Relaxed structures: BiFeO3

The crystal structure of BiFeO3 was changed from C2/m to R3c, P1, R-3m or R3m. The composition was held, and the atoms and the lattice relaxed within each structure's symmetry.

BiFeO3 (C2/m), spin-polarized, not the ground state, relaxed in PBEsol:
{"group": "C2/m", "cell": {"a": 17.265, "b": 7.76, "c": 5.357, "beta": 107.85}, "sites": [["Bi", "4i", 0.0832, 0.5, 0.3648], ["Bi", "4i", 0.0852, 0, 0.3593], ["Bi", "4i", 0.2478, 0, 0.0167], ["Fe", "4f", 0.25, 0.25, 0.5], ["Fe", "8j", 0.0839, 0.2529, 0.8366], ["O", "4g", 0, 0.2827, 0], ["O", "4h", 0, 0.31, 0.5], ["O", "4i", 0.0593, 0, 0.7599], ["O", "4i", 0.1122, 0.5, 0.8272], ["O", "4i", 0.2318, 0.5, 0.5308], ["O", "8j", 0.1563, 0.2125, 0.6117], ["O", "8j", 0.1787, 0.2279, 0.1424]]}

BiFeO3 (C2/m), spin-polarized, not the ground state, relaxed in r2SCAN (doubtful):
{"group": "C2/m", "cell": {"a": 17.806, "b": 7.872, "c": 5.596, "beta": 108.17}, "sites": [["Bi", "4i", 0.0839, 0.5, 0.3942], ["Bi", "4i", 0.0854, 0, 0.3798], ["Bi", "4i", 0.2478, 0, 0.0323], ["Fe", "4f", 0.25, 0.25, 0.5], ["Fe", "8j", 0.0828, 0.2515, 0.8474], ["O", "4g", 0, 0.2814, 0], ["O", "4h", 0, 0.3196, 0.5], ["O", "4i", 0.0572, 0, 0.7421], ["O", "4i", 0.116, 0.5, 0.8132], ["O", "4i", 0.2295, 0.5, 0.544], ["O", "8j", 0.1527, 0.2096, 0.5971], ["O", "8j", 0.1804, 0.2238, 0.1277]]}

BiFeO3 (Pm-3m), spin-polarized, unstable to distortion according to a learned potential, relaxed in PBEsol:
{"group": "Pm-3m", "cell": {"a": 3.796}, "sites": [["Bi", "1a", 0, 0, 0], ["Fe", "1b", 0.5, 0.5, 0.5], ["O", "3c", 0, 0.5, 0.5]]}

BiFeO3 (R3m), spin-polarized, unstable to distortion according to a learned potential, relaxed in PBEsol:
{"group": "R3m", "cell": {"a": 5.423, "c": 6.868}, "sites": [["Bi", "3a", 0, 0, 0.5114], ["Fe", "3a", 0, 0, 0.942], ["O", "9b", 0.0111, 0.5055, 0.4246]]}
